Sc2Cu3In2 (R-3m)

Sc2Cu3In2 was derived from Sc2Rh3In2 (R-3m) by replacing Rh by Cu.

Structure relaxed by r2SCAN in our DFT code. Relaxed separately: the hybrid HSE06 (our DFT code) and PBEsol (our DFT code).

Computing times, on virtual CPUs of a shared AMD EPYC server
Method | k-points | One run
r2SCAN (our DFT code) | 9×9×9 | 78 s on 1 CPU
PBEsol (our DFT code) | 9×9×9 | 55 s on 1 CPU
r2SCAN+SOC (our DFT code) | 9×9×9 | 86 s on 2 CPUs
HSE06 (our DFT code) | 7×7×7 | 38 s on 8 CPUs
HSE12s (our DFT code) | 7×7×7 | 41 s on 8 CPUs
One run is the wall time to compute the 7-atom cell from scratch, at fixed geometry with those k-points, plus any analysis of its bands, orbitals and charges, which differs between methods.

HSE06 tends to make a metal's bands too wide and its moments too large, so a GGA is often nearer to measurement. The density of states is a broadened average over interpolated bands, and can be 20% or more from the value at the Fermi level itself.

The crystal is trigonal (R-3m). Its primitive cell in JSON:
{"lattice_angstrom": [[2.2632, 3.9199, 0.0], [-2.2632, 3.9199, 0.0], [0.0, -2.6133, 7.2168]], "species": ["Sc", "Sc", "Cu", "Cu", "Cu", "In", "In"], "fractional": [[0.3826, 0.3826, 0.1477], [0.6174, 0.6174, 0.8523], [0.0, 0.0, 0.0], [0.2563, 0.2563, 0.769], [0.7437, 0.7437, 0.231], [0.1299, 0.1299, 0.3898], [0.8701, 0.8701, 0.6102]]}

Property | Method and value
Formation energy (eV/atom) | r2SCAN gives −0.212, HSE06 gives −0.205, PBEsol gives −0.189
Volume per atom (Å³) | r2SCAN gives 18.29, HSE06 gives 18.68, PBEsol gives 17.87
Bulk modulus (GPa) | PBEsol gives 85
Density of states at E_F (states/eV per atom) | r2SCAN gives 0.62, HSE06 gives 0.49, PBEsol gives 0.63
Shear modulus (GPa) | PBEsol gives 25
Debye temperature from elasticity (K) | PBEsol gives 246

It has no band gap in r2SCAN. It has none in HSE06 or HSE12s either.

At 0 K, PBEsol in the program VASP finds no imaginary vibration at the zone centre.